Relaxed structures: In5GaSe6

In a sheet of In5GaSe6, a fraction x of the Se atoms was replaced by Te. Every composition used one cell of 12 atoms with 6 of these sites, and the atoms and the in-plane lattice relaxed.

A sheet of In5GaSe6, relaxed in PBEsol (GPAW):
12
Lattice="10.4406 -0.0014 0 -0.7434 3.8705 0 0 0 18.411" pbc="T T F"
Se 2.233 0.429 6.504
Se 8.908 1.711 6.575
Se 5.254 3.016 6.653
In 0.008 0.001 7.83
In 2.957 2.575 7.834
In 6.723 1.291 7.991
Ga 6.737 1.294 10.605
In 2.967 2.577 10.592
In 9.676 3.865 10.591
Se 5.32 3.028 11.729
Se 8.838 1.697 11.84
Se 2.223 0.427 11.925

A sheet of In5GaTeSe5, relaxed in PBEsol (GPAW):
12
Lattice="10.5653 -0.0028 0 -0.7528 3.9194 0 0 0 18.5171" pbc="T T F"
Se 2.252 0.433 6.526
Se 9.012 1.731 6.659
Se 5.32 3.054 6.701
In 2.985 2.605 7.829
In 0.023 0.004 7.868
In 6.788 1.304 8.03
In 0.051 0.01 10.625
Ga 6.758 1.298 10.646
In 2.995 2.607 10.587
Se 5.328 3.055 11.736
Se 2.308 0.443 11.929
Te 8.948 1.718 12.077

A sheet of In5GaTe4Se2, relaxed in PBEsol (GPAW):
12
Lattice="10.9104 -0.0132 0 -0.7812 4.0673 0 0 0 18.6687" pbc="T T F"
Te 2.4 0.461 6.51
Te 9.253 1.777 6.503
Se 5.477 3.161 6.887
In 10.122 4.053 7.897
In 3.143 2.712 8.013
In 6.979 1.34 8.114
Ga 7.088 1.361 10.721
In 10.046 4.038 10.658
In 3.105 2.705 10.766
Se 9.256 1.778 11.839
Te 5.61 3.186 12.017
Te 2.253 0.433 12.198

A sheet of In5GaTe5Se, relaxed in PBEsol (GPAW):
12
Lattice="11.0567 -0.0054 0 -0.7887 4.1064 0 0 0 18.7192" pbc="T T F"
Te 2.354 0.452 6.551
Te 5.554 3.196 6.649
Te 9.441 1.813 6.656
In 0.016 0.003 8.041
In 3.136 2.731 7.995
In 7.085 1.361 8.13
Ga 7.058 1.356 10.738
In 3.223 2.748 10.749
In 10.261 4.1 10.796
Se 5.633 3.211 11.788
Te 9.304 1.787 12.122
Te 2.42 0.465 12.213

A sheet of In5GaTe6, relaxed in PBEsol (GPAW):
12
Lattice="11.1951 -0.0031 0 -0.7977 4.1533 0 0 0 18.7697" pbc="T T F"
Te 2.396 0.46 6.571
Te 9.556 1.835 6.651
Te 5.627 3.234 6.73
In 0.013 0.003 8.005
In 3.163 2.761 8.01
In 7.208 1.384 8.164
Ga 7.219 1.387 10.769
In 3.175 2.763 10.765
In 10.385 4.148 10.761
Te 5.692 3.247 11.996
Te 9.488 1.822 12.105
Te 2.387 0.459 12.205
